Crystal record: Pd4BSi (P2/m)

Pd4BSi was built from Pd4BC (P2/m; itself made from Pd2B by substitution) by replacing C by Si.

We optimised the atoms and lattice with plane-wave PBEsol in VASP, keeping the symmetry.

Computing times, on virtual CPUs of a shared server
Method | k-points | One run
PBEsol (VASP) | 9×12×7 | 2.7 min on 1 CPU
One run is the wall time to compute the 6-atom cell from scratch, at fixed geometry with those k-points, plus any analysis of its bands, orbitals and charges, which differs between methods.

The cell's proportions changed by 25% as it relaxed. A machine-learned potential finds that this structure, once disturbed, distorts and gains at least 51 meV per atom. The density of states is a broadened average over interpolated bands, and can be 20% or more from the value at the Fermi level itself.

The crystal is monoclinic (P2/m). Its primitive cell in extended XYZ format, in Å:
6
Lattice="4.255 0 0.1421 0 3.2315 0 0.1405 0 6.0775" pbc="T T T"
B 0 0 0
Si 2.198 1.616 3.11
Pd 3.161 1.616 0.945
Pd 1.235 1.616 5.275
Pd 3.432 0 4.31
Pd 0.963 0 1.909

Property | PBEsol
Formation energy (eV/atom) | −0.347
Volume per atom (Å³) | 13.92
Density of states at E_F (states/eV per atom) | 0.24

It has no band gap in PBEsol, and the states at the Fermi level are mainly Pd d and Pd p. The machine-learned potential MACE-MPA-0 has no result, as it relaxes the crystal to another structure.